Relaxed structures: CaMgF4

In CaMgF4, one Ca atom in 4 was replaced by Al, Cu or Au. All runs used one cell of 24 atoms, in which the atoms and the lattice relaxed.

CaMgF4 (I41md), relaxed in r2SCAN (VASP):
{"group": "I4_1md", "cell": {"a": 6.924, "c": 6.634}, "sites": [["Ca", "4a", 0, 0, 0.75], ["F", "8b", 0, 0.3022, 0.2759], ["F", "8b", 0, 0.3134, 0.7231], ["Mg", "4a", 0, 0, 0.252]]}

Al substituting for Ca in CaMgF4 (I41md), 1 in 4, spin-polarized, relaxed in r2SCAN (VASP):
24
Lattice="0 0 6.6987 -4.7359 4.7359 0 -4.856 -4.856 0" pbc="T T T"
Ca 0 0 0.108
F -3.939 -0.917 1.363
F -5.653 0.797 1.363
Ca -2.428 -2.428 1.691
F -0.945 0.945 2.007
Mg -2.368 2.368 1.968
F -3.791 3.791 2.007
Ca -4.796 -0.06 3.274
Mg 0 0 3.499
F -3.41 -3.41 3.557
F -6.38 -1.644 3.624
F -1.446 -1.446 3.557
F -3.212 1.524 3.624
F -1.038 1.038 4.944
F -3.698 3.698 4.944
Mg -2.428 -2.428 5.046
Al -2.368 2.368 5.04
F -3.828 -1.028 5.062
F -5.764 0.908 5.062
F -6.288 -1.552 6.244
F -3.304 1.432 6.244
F -3.34 -3.34 6.528
F -1.516 -1.516 6.528
Mg -4.796 -0.06 6.498

Al substituting for Ca in CaMgF4 (I41md), 1 in 4, spin-polarized, relaxed in PBE (VASP):
24
Lattice="0 0 6.7277 -4.8244 4.8244 0 -4.9418 -4.9418 0" pbc="T T T"
Ca 0 0 0.066
F -4.008 -0.934 1.419
F -5.759 0.817 1.419
Ca -2.471 -2.471 1.693
F -0.966 0.966 1.95
Mg -2.412 2.412 1.915
F -3.858 3.858 1.95
Ca -4.883 -0.059 3.326
Mg 0 0 3.467
F -3.467 -3.467 3.558
F -6.494 -1.67 3.624
F -1.475 -1.475 3.558
F -3.272 1.552 3.624
F -1.059 1.059 4.953
F -3.766 3.766 4.953
Mg -2.471 -2.471 5.072
F -3.901 -1.041 5.115
F -5.866 0.924 5.115
Al -2.412 2.412 5.057
F -6.427 -1.603 6.324
F -3.339 1.485 6.324
F -3.404 -3.404 6.57
F -1.538 -1.538 6.57
Mg -4.883 -0.059 6.57

Cu substituting for Ca in CaMgF4 (I41md), 1 in 4, spin-polarized, relaxed in r2SCAN (VASP):
24
Lattice="-0.0693 -0.0693 6.5614 -4.7673 4.7673 0 -4.8685 -4.8685 0.1034" pbc="T T T"
Ca -0.015 0.004 0.008
F -3.39 1.396 0.201
F -4 -0.973 1.511
F -5.759 0.786 1.511
Mg -2.433 2.353 1.645
Ca -2.441 -2.422 1.741
F -1.017 0.895 1.838
F -3.892 3.769 1.838
F -6.361 -1.575 3.161
F -3.262 1.524 3.327
Mg -4.907 -4.888 3.44
Ca -4.838 -0.052 3.364
F -3.464 -3.445 3.529
F -1.494 -1.475 3.574
F -5.904 -3.875 4.887
F -8.661 -1.118 4.887
Cu -7.264 -2.478 4.967
Mg -2.516 -2.497 5.029
F -3.933 -1.078 5.144
F -5.864 0.853 5.144
F -3.431 -3.413 6.488
F -1.605 -1.586 6.477
F -6.47 -1.684 6.599
Mg -4.881 -0.095 6.586

Cu substituting for Ca in CaMgF4 (I41md), 1 in 4, spin-polarized, relaxed in PBE (VASP):
24
Lattice="-0.0802 -0.0802 6.6385 -4.8427 4.8427 0 -4.957 -4.957 0.119" pbc="T T T"
Ca -0.019 0 0.004
F -3.451 1.411 0.25
F -4.067 -0.999 1.551
F -5.861 0.795 1.551
Mg -2.47 2.392 1.671
Ca -2.503 -2.483 1.757
F -1.021 0.91 1.845
F -3.952 3.841 1.845
F -6.464 -1.602 3.194
Ca -4.929 -0.067 3.414
F -3.321 1.541 3.378
Mg -5.002 -4.982 3.483
F -3.528 -3.509 3.574
F -1.537 -1.518 3.596
F -6.018 -3.971 4.96
Cu -7.401 -2.539 5.035
F -8.833 -1.156 4.96
Mg -2.569 -2.549 5.098
F -4.005 -1.092 5.211
F -5.954 0.857 5.211
F -3.513 -3.494 6.57
F -1.643 -1.623 6.571
F -6.609 -1.747 6.673
Mg -4.948 -0.086 6.685

Au substituting for Ca in CaMgF4 (I41md), 1 in 4, spin-polarized, relaxed in r2SCAN (VASP):
24
Lattice="-0.0735 -0.0746 6.7121 -4.8281 4.8329 -0.0008 -4.888 -4.8929 0.1092" pbc="T T T"
Ca -0.025 -0.007 0.023
Mg -4.849 -0.016 0.071
F -6.387 -1.553 0.196
F -3.453 1.379 0.303
F -3.988 -0.951 1.566
F -5.783 0.846 1.565
Mg -2.471 2.372 1.64
Ca -2.451 -2.449 1.752
F -1.02 0.884 1.858
F -3.957 3.823 1.853
F -6.359 -1.521 3.003
F -3.316 1.531 3.23
Mg -0.041 -0.033 3.347
Ca -4.876 -0.044 3.441
F -3.467 -3.464 3.585
F -1.516 -1.51 3.626
F -5.836 -3.987 4.971
F -8.821 -0.996 4.974
Au -7.294 -2.457 5.081
Mg -2.534 -2.531 5.13
F -3.984 -1.081 5.273
F -5.912 0.849 5.273
F -3.449 -3.446 6.62
F -1.619 -1.618 6.594

Au substituting for Ca in CaMgF4 (I41md), 1 in 4, spin-polarized, relaxed in PBE (VASP):
24
Lattice="-0.0806 -0.0813 6.7753 -4.9084 4.9106 -0.0004 -4.9778 -4.9801 0.1183" pbc="T T T"
Ca -0.022 -0.008 0.022
Mg -4.916 -0.002 0.078
F -6.514 -1.598 0.189
F -3.513 1.401 0.336
F -4.06 -0.981 1.589
F -5.895 0.855 1.59
Mg -2.508 2.413 1.668
Ca -2.504 -2.5 1.763
F -1.023 0.9 1.865
F -4.02 3.898 1.862
F -6.469 -1.55 3.047
F -3.382 1.541 3.276
Mg -5.02 -5.012 3.493
Ca -4.973 -0.06 3.471
F -3.529 -3.522 3.62
F -1.554 -1.546 3.64
F -5.955 -4.073 5.035
F -8.99 -1.033 5.035
Au -7.444 -2.525 5.142
Mg -2.58 -2.576 5.182
F -4.053 -1.089 5.318
F -6.003 0.861 5.317
F -3.523 -3.517 6.688
F -1.649 -1.645 6.669
